Relaxed structures: BaZrO3

The amount of Nb in BaZrO3 was varied, by putting it in place of one Zr atom in cells of 35 and 20 atoms. In each cell the atoms and the lattice relaxed.

BaZrO3 (Pm-3m), relaxed in LDA (Quantum ESPRESSO):
{"group": "Pm-3m", "cell": {"a": 4.153}, "sites": [["Ba", "1b", 0.5, 0.5, 0.5], ["O", "3d", 0, 0, 0.5], ["Zr", "1a", 0, 0, 0]]}

Nb substituting for Zr in BaZrO3 (Pm-3m), 14.3% Nb, relaxed in LDA (Quantum ESPRESSO):
{"group": "R-3", "cell": {"a": 15.484, "c": 7.167}, "sites": [["Ba", "3a", 0, 0, 0], ["Ba", "18f", 0.0477, 0.8094, 0.667], ["Nb", "3b", 0, 0, 0.5], ["O", "9e", 0, 0.5, 0], ["O", "18f", 0.0232, 0.9076, 0.3386], ["O", "18f", 0.0239, 0.4057, 0.3313], ["O", "18f", 0.0709, 0.213, 0.0006], ["Zr", "18f", 0.0474, 0.8099, 0.1676]]}

Nb substituting for Zr in BaZrO3 (Pm-3m), 25% Nb, relaxed in LDA (Quantum ESPRESSO):
{"group": "Im-3m", "cell": {"a": 8.255}, "sites": [["Ba", "8c", 0.25, 0.25, 0.25], ["Nb", "2a", 0, 0, 0], ["O", "12d", 0, 0.25, 0.5], ["O", "12e", 0, 0, 0.2439], ["Zr", "6b", 0, 0, 0.5]]}
